Relaxed structures: TaS2

In a sheet of TaS2, a fraction x of the Ta atoms was replaced by Nb. Every composition used one cell of 12 atoms with 4 of these sites, and the atoms and the in-plane lattice relaxed.

A sheet of Ta3NbS8, relaxed in PBEsol:
12
Lattice="6.5997 0 0 -3.2999 5.7155 0 0 0 16.1345" pbc="T T F"
S 0 1.904 6.501
S 3.3 1.905 6.54
S -1.651 4.763 6.501
S 1.651 4.763 6.501
Nb 0 0 8.067
Ta -1.617 2.877 8.067
Ta 1.617 2.877 8.067
Ta 0 5.677 8.067
S 0 1.904 9.633
S 3.3 1.905 9.595
S -1.651 4.763 9.633
S 1.651 4.763 9.633

A sheet of TaNbS4, relaxed in PBEsol:
12
Lattice="6.586 0 0 -3.293 5.7293 0 0 0 16.1345" pbc="T T F"
S 0 1.907 6.493
S 3.293 1.907 6.493
S -1.646 4.775 6.526
S 1.646 4.775 6.526
Ta 0 0.035 8.067
Ta 3.293 0.035 8.067
Nb 1.646 2.834 8.067
Nb 4.939 2.834 8.067
S 0 1.907 9.641
S 3.293 1.907 9.641
S -1.646 4.775 9.608
S 1.646 4.775 9.608

A sheet of TaNb3S8, relaxed in PBEsol:
12
Lattice="6.6049 0 0 -3.3024 5.72 0 0 0 16.1345" pbc="T T F"
S -0.001 1.906 6.522
S 3.303 1.906 6.522
S -1.651 4.767 6.476
S 1.651 4.767 6.522
Nb -1.651 2.904 8.067
Ta 1.651 2.86 8.067
Nb -3.264 5.698 8.067
Nb -0.038 5.698 8.067
S -0.001 1.906 9.612
S 3.303 1.906 9.612
S 1.651 4.767 9.612
S -1.651 4.767 9.658
